FeCo3Zn4O8 (Cm)

The starting structure is that of MgZn7O8 (P3m1), with Mg replaced by Fe, and the Zn on one of its sites replaced by Co.

Method
VASP relaxed the atoms and the lattice in PBE+U, with PBE PAW potentials (O, Fe_pv, Co, Zn), a 520 eV cutoff, Gaussian smearing of 0.05 eV, U = 5.3 eV on Fe d, U = 3.32 eV on Co d and 4×4×4 k-points along the computed cell's own vectors. r2SCAN was run once at that geometry, with no U, from the same starting spins. The spins are collinear and spin–orbit coupling is left out, so no moment has an orbital part. An atom's moment is the part within a sphere round it, so the atoms' moments needn't add up to the cell's. In a test, such moments on V to Ni lay typically 0.2 to 0.4 μB from measured ordered moments. In a test, a search of spin orders like the one below ended with antiparallel spins for three in four known antiferromagnets, and with parallel ones for seven in eight ferromagnets.

Computing times, on virtual CPUs of a shared Intel Xeon server
Method | k-points | Work | Runs | Total CPU time
PBE+U (VASP) | 4×4×4 | 1 cell of 16 atoms, relaxed | 13 | 4.6 h
r2SCAN (VASP) | 4×4×4 | 1 cell of 16 atoms, fixed geometry | 1 | 63 min
A total includes any relaxation, mostly from another method's geometry, and further runs for band edges, spin states, other properties or references, whose cells and meshes can differ.

The relaxed crystal lies within 0.1 Å of the higher symmetry P3m1. In a test of crystals so near a higher symmetry, about one in twenty had stopped over 1 meV per atom short of its minimum. The PBE+U formation energy is against the pure elements, each relaxed by the same method but with no U on Fe or Co. It includes the fitted corrections of Wang et al. (2021) that the Materials Project uses: −0.687 eV for each O, −2.256 eV for each Fe and −1.638 eV for each Co. In a test on known compounds, such values lay typically 0.05 eV per atom from measured enthalpies, and over 0.18 in one case of ten. It doesn't show whether the crystal is stable against other compounds.

Structure
The crystal is monoclinic, Cm (No. 8), with a = 11.460 Å, b = 6.564 Å, c = 5.291 Å, β = 90.3°. These and the sites are of the conventional cell, and the computed one has 16 atoms.

Element | Site | Position | Spin moment in PBE+U (μB) | Spin moment in r2SCAN (μB)
O | 2a | 0.0031, 0, 0.1120 | 0.06 | 0.12
O | 2a | 0.6646, 0, 0.6201 | 0.00 | 0.00
O | 4b | 0.2510, 0.2502, 0.1187 | 0.00 | 0.00
O | 2a | 0.5004, 0, 0.1223 | 0.09 | 0.12
O | 4b | 0.4137, 0.2485, 0.6238 | 0.07 | 0.12
O | 2a | 0.1699, 0, 0.6187 | −0.01 | 0.03
Fe | 2a | 0.0023, 0, 0.5049 | 3.71 | 3.63
Co | 4b | 0.4164, 0.2506, 0.0029 | 2.67 | 2.59
Co | 2a | 0.1677, 0, 0.9985 | −2.64 | −2.55
Zn | 2a | 0.4977, 0, 0.5019 | 0.01 | 0.02
Zn | 4b | 0.2498, 0.2516, 0.4988 | 0.00 | 0.01
Zn | 2a | 0.6657, 0, 0.0012 | 0.01 | 0.01

Results
Property | Method and value
Net spin moment of the 16-atom cell | PBE+U gives 7.00 μB, r2SCAN gives 7.10 μB
Formation energy | PBE+U gives −1.550 eV/atom
Volume | PBE+U gives 12.44 Å³ per atom

In PBE+U the state given has antiparallel spins that don't cancel, and a gap at the computed k-points. Its spins started with sizes of 5 μB on Fe and 4 μB on Co. The crystal was first relaxed from a start with parallel spins, and two other patterns of signs were then tried at that geometry. The lower lay 236 meV per atom of Co or Fe below the first state, so it was relaxed in its turn and is the one given. The first had parallel spins, with a net moment of 13.28 μB for this cell. An order that wasn't tried may lie lower. The relaxation kept the symmetry of the atoms and their starting spins. Any distortions of under 0.02 Å were then averaged out. The crystal started in the space group P3m1 and ended in Cm. That change may belong to this one state at 0 K, and need not be seen in a sample.